Computed properties of PbMg5Se4Te2 (P3m1)

This crystal was built from PbCd5Se4Te2 (P3m1; itself made from CdSe by substitution) by replacing Cd by Mg.

Structure relaxed by r2SCAN in the program VASP. Also run on that structure: the hybrid HSE06 (VASP). Relaxed separately: PBEsol (VASP) and the machine-learned potential PET-OMat-S.

Computing times, on virtual CPUs of a shared Intel Xeon server
Method | k-points | One run
r2SCAN (VASP) | 7×7×1 | not given
r2SCAN (GPAW) | 7×7×1 | 6 min on 4 CPUs
PBEsol (VASP) | 7×7×1 | not given
r2SCAN+D3(BJ) (VASP) | 7×7×1 | not given
B3LYP (VASP) | 4×4×1 | not given
HSE06 (VASP) | 4×4×1 | not given
PET-OMat-S | n/a | under 1 s on 1 CPU
One run is the wall time to compute the 12-atom cell from scratch, at fixed geometry with those k-points, plus any analysis of its bands, orbitals and charges, which differs between methods.

A machine-learned potential finds that this structure, once disturbed, distorts and gains at least 26 meV per atom. Spin-orbit coupling is left out of the properties listed below, though the crystal holds Pb and Te.

The crystal is trigonal (P3m1). Its primitive cell in extended XYZ format, in Å:
12
Lattice="4.3877 0 0 -2.1938 3.7998 0 0 0 21.9975" pbc="T T T"
Se 2.194 1.267 6.148
Se 0 2.533 2.881
Se 2.194 1.267 13.257
Se 2.194 1.267 21.615
Mg 2.194 1.267 3.56
Mg 0 2.533 6.815
Mg 2.194 1.267 10.66
Mg 2.194 1.267 19.03
Mg 0 2.533 0.294
Te 0 2.533 9.643
Te 0 2.533 17.969
Pb 0 2.533 14.653

Property | Method and value
Band gap (eV) | r2SCAN gives 1.60, HSE06 gives 1.98, PBEsol gives 1.44
Formation energy (eV/atom) | r2SCAN gives −1.145, PBEsol gives −0.916, PET-OMat-S gives −0.970
Volume per atom (Å³) | r2SCAN gives 30.56, PBEsol gives 30.29, PET-OMat-S gives 31.38
Harmonic-mean electron mass (m_e) | r2SCAN gives 0.930, PBEsol gives 0.851
Harmonic-mean hole mass (m_e) | r2SCAN gives 0.55

In r2SCAN the gap is indirect; the valence edge is mainly Te p.

At 0 K, PET-OMat-S finds a vibration that is very soft or unstable.